Relaxed structures: Sc3SnO

One point defect at a time was put into Sc3SnO: O vacancy; Sc vacancy; Sn vacancy. The perfect cell has 35 atoms. Its lattice was held, and the atoms relaxed.

A neutral O vacancy in Sc3SnO (Pm-3m), 35-atom cell, relaxed in r2SCAN:
{"group": "R-3", "cell": {"a": 16.589, "c": 7.679}, "sites": [["O", "18f", 0.0484, 0.8087, 0.6638], ["Sc", "9d", 0, 0.5, 0.5], ["Sc", "18f", 0.0235, 0.4038, 0.8367], ["Sc", "18f", 0.0236, 0.9049, 0.8331], ["Sc", "18f", 0.0713, 0.2154, 0.501], ["Sn", "3b", 0, 0, 0.5], ["Sn", "18f", 0.0475, 0.8107, 0.1656]]}

A neutral O vacancy in Sc3SnO (Pm-3m), 35-atom cell, relaxed in PBEsol:
{"group": "R-3", "cell": {"a": 16.436, "c": 7.608}, "sites": [["O", "18f", 0.0483, 0.8089, 0.6643], ["Sc", "9d", 0, 0.5, 0.5], ["Sc", "18f", 0.0236, 0.404, 0.8361], ["Sc", "18f", 0.0237, 0.9046, 0.8329], ["Sc", "18f", 0.0713, 0.2151, 0.5008], ["Sn", "3b", 0, 0, 0.5], ["Sn", "18f", 0.0475, 0.8104, 0.1657]]}

A neutral Sc vacancy in Sc3SnO (Pm-3m), 35-atom cell, relaxed in r2SCAN:
34
Lattice="4.4336 -4.4336 -4.4336 -4.4336 0 -8.8673 0 8.8673 -4.4336" pbc="T T T"
Sc 0.013 2.137 -15.617
Sn -0.003 0.017 -13.353
Sc -2.085 2.228 -13.294
Sc -2.064 6.663 -13.345
Sn 0.003 4.416 -13.249
Sc -2.101 -0.05 -11.094
Sc 2.034 -0.042 -11.068
O 2.201 2.154 -11.089
Sc -2.217 4.434 -11.084
Sc 2.236 4.414 -11.101
O -2.2 6.698 -11.126
O -2.234 2.169 -11.043
Sc -0.013 2.297 -10.985
Sc -0.002 6.659 -10.921
Sc 2.019 -2.202 -8.883
Sc 2.217 2.217 -8.867
Sc -2.349 6.639 -8.875
Sn -0.024 0.066 -8.795
Sc -2.369 2.205 -8.823
Sn -0.003 4.437 -8.847
O 2.217 -2.217 -6.65
Sc 2.399 4.475 -6.667
Sc -0.013 6.578 -6.724
O 2.188 6.639 -6.668
Sc 2.197 0.02 -6.634
Sc -2.333 0.05 -6.641
O -2.188 2.229 -6.633
Sc 0.013 2.289 -6.576
O 2.232 2.279 -6.646
Sn 0.003 4.43 -4.454
Sn 0.024 8.801 -4.506
Sc 2.415 -2.231 -4.418
Sn 0 0 -4.434
Sc 0.002 2.208 -2.38

A neutral Sc vacancy in Sc3SnO (Pm-3m), 35-atom cell, relaxed in PBEsol:
34
Lattice="4.3927 -4.3927 -4.3927 -4.3927 0 -8.7854 0 8.7854 -4.3927" pbc="T T T"
Sc 0.012 2.145 -15.451
Sn -0.002 0.019 -13.22
Sc -2.099 2.204 -13.172
Sc -2.073 6.597 -13.224
Sn 0.002 4.374 -13.136
Sc -2.1 -0.047 -10.989
Sc 2.047 -0.041 -10.967
O 2.18 2.15 -10.984
Sc -2.196 4.393 -10.982
Sc 2.204 4.379 -10.991
O -2.187 6.624 -11.017
O -2.206 2.162 -10.947
Sc -0.012 2.247 -10.905
Sc -0.003 6.598 -10.868
Sc 2.039 -2.186 -8.806
Sc 2.196 2.196 -8.785
Sn -0.004 4.395 -8.765
Sc -2.294 6.581 -8.792
Sn -0.023 0.053 -8.722
Sc -2.32 2.189 -8.74
O 2.196 -2.196 -6.589
Sc -2.293 0.047 -6.582
Sc 2.189 0.014 -6.58
O -2.192 2.205 -6.575
O 2.213 2.243 -6.587
Sc 2.345 4.434 -6.604
Sc -0.012 6.537 -6.644
O 2.192 6.58 -6.603
Sc 0.012 2.248 -6.534
Sn 0.023 8.733 -4.456
Sc 2.353 -2.207 -4.372
Sn 0 0 -4.393
Sn 0.004 4.39 -4.413
Sc 0.003 2.187 -2.31

A neutral Sn vacancy in Sc3SnO (Pm-3m), 35-atom cell, relaxed in r2SCAN:
{"group": "R-3", "cell": {"a": 16.589, "c": 7.679}, "sites": [["O", "3b", 0, 0, 0.5], ["O", "18f", 0.0473, 0.8117, 0.1646], ["Sc", "9e", 0, 0.5, 0], ["Sc", "18f", 0.0246, 0.905, 0.3337], ["Sc", "18f", 0.0248, 0.4028, 0.328], ["Sc", "18f", 0.073, 0.2181, 0.9984], ["Sn", "18f", 0.0477, 0.811, 0.6686]]}

A neutral Sn vacancy in Sc3SnO (Pm-3m), 35-atom cell, relaxed in PBEsol:
{"group": "R-3", "cell": {"a": 16.436, "c": 7.608}, "sites": [["O", "3b", 0, 0, 0.5], ["O", "18f", 0.0473, 0.8113, 0.1651], ["Sc", "9e", 0, 0.5, 0], ["Sc", "18f", 0.0244, 0.9046, 0.3345], ["Sc", "18f", 0.0244, 0.4031, 0.3294], ["Sc", "18f", 0.0727, 0.2177, 0.9991], ["Sn", "18f", 0.0477, 0.8109, 0.6686]]}
